Hg2Al3InTe8 (C2)

This crystal was modelled from HgGa2Te4 (I-4) by replacing Ga by Al, then replacing 25% of the Al by In in an ordered pattern.

We optimised the atoms and lattice with plane-wave PBEsol in GPAW, keeping the symmetry. We then ran PBE+D3(BJ) (VASP) on the result. For comparison we relaxed it with the machine-learned potential MACE-MPA-0+D3(BJ).

Computing times, on virtual CPUs of a shared server
Method | k-points | One run
PBEsol (GPAW) | 4×4×3 | 2.4 min on 4 CPUs
PBE+D3(BJ) (VASP) | 4×4×3 | not given
MACE-MPA-0+D3(BJ) | n/a | under 1 s on 1 CPU
One run is the wall time to compute the 14-atom cell from scratch, at fixed geometry with those k-points, plus any analysis of its bands, orbitals and charges, which differs between methods.

Spin-orbit coupling is left out of the properties listed below, though the crystal holds Hg and Te.

data_Hg2Al3InTe8
_symmetry_space_group_name_H-M 'C2'
_symmetry_Int_Tables_number 5
_cell_length_a 8.751
_cell_length_b 11.844
_cell_length_c 8.762
_cell_angle_alpha 90
_cell_angle_beta 90.04
_cell_angle_gamma 90
loop_
_atom_site_label
_atom_site_fract_x
_atom_site_fract_y
_atom_site_fract_z
In1 0 0.5001 0
Al1 0 0.9993 0.5
Al2 0.247 0.25 0.7466
Te1 0.2534 0.1484 0.0144
Te2 0.2374 0.137 0.4865
Te3 0.0194 0.3532 0.2478
Te4 0.4905 0.3615 0.2629
Hg1 0 0.0015 0
Hg2 0 0.4989 0.5

At 0 K, MACE-MPA-0+D3(BJ) finds no imaginary vibration at the zone centre.

Property | Method and value
Band gap (eV) | PBEsol gives 0.89, PBE+D3(BJ) gives 0.91
Formation energy (eV/atom) | PBEsol gives −0.321, MACE-MPA-0+D3(BJ) gives −0.298
Volume per atom (Å³) | PBEsol gives 32.44, MACE-MPA-0+D3(BJ) gives 32.98
Bulk modulus (GPa) | MACE-MPA-0+D3(BJ) gives 34

In PBEsol the gap is nearly direct in this ordered cell; the valence edge is mainly Te p; the conduction edge is mainly Hg s, Te p and In s.